Crystal record: Zr6Si2BC (Amm2)

Zr6Si2BC was derived from Zr3SiC (Cmcm) by making a 2 + 2 superlattice of C and B (001) planes (on the ordered crystal's own axes).

The geometry is from r2SCAN (VASP, 520 eV cutoff) under symmetry constraints. Values from PBEsol (VASP) and the machine-learned potential PET-OMat-S follow a separate relaxation.

Computing times, on virtual CPUs of a shared Intel Xeon server
Method | k-points | One run
r2SCAN (VASP) | 9×9×2 | not given
r2SCAN (GPAW) | 9×9×2 | 32 min on 8 CPUs
PBEsol (VASP) | 9×9×2 | not given
r2SCAN-L (VASP) | 9×9×2 | not given
PET-OMat-S | n/a | under 1 s on 1 CPU
One run is the wall time to compute the 20-atom cell from scratch, at fixed geometry with those k-points, plus any analysis of its bands, orbitals and charges, which differs between methods.

The formation energy's elemental references include diamond-cubic C. The density of states is a broadened average over interpolated bands, and can be 20% or more from the value at the Fermi level itself.

Property | r2SCAN | PBEsol | PET-OMat-S
Formation energy (eV/atom) | −0.800 | −0.767 | −0.741
Volume per atom (Å³) | 17.67 | 17.18 | 17.59
Bulk modulus (GPa) | n/a | n/a | 137
Density of states within 0.4 eV of E_F (states/eV per atom) | 0.64 | 0.72 | n/a

It has no band gap in r2SCAN, and the states at the Fermi level are mainly Zr d.

At 0 K, PET-OMat-S finds no imaginary vibration in a supercell of 80 atoms.

The crystal is orthorhombic, Amm2 (No. 38), with a = 17.886 Å, b = 3.548 Å, c = 11.140 Å. Its sites are B 4c (0.3732, 0, 0.0007); C 4c (0.1230, 0, 0.9993); Si 2b (1/2, 0, 0.2478), 2a (0, 0, 0.2494), 4c (0.2460, 0, 0.7512); Zr 2b (1/2, 0, 0.9411), 2a (0, 0, 0.9401), 4c (0.2455, 0, 0.0590), 4c (0.3990, 0, 0.6386), 4c (0.0981, 0, 0.6301), 4c (0.1476, 0, 0.3674), 4c (0.3462, 0, 0.3645).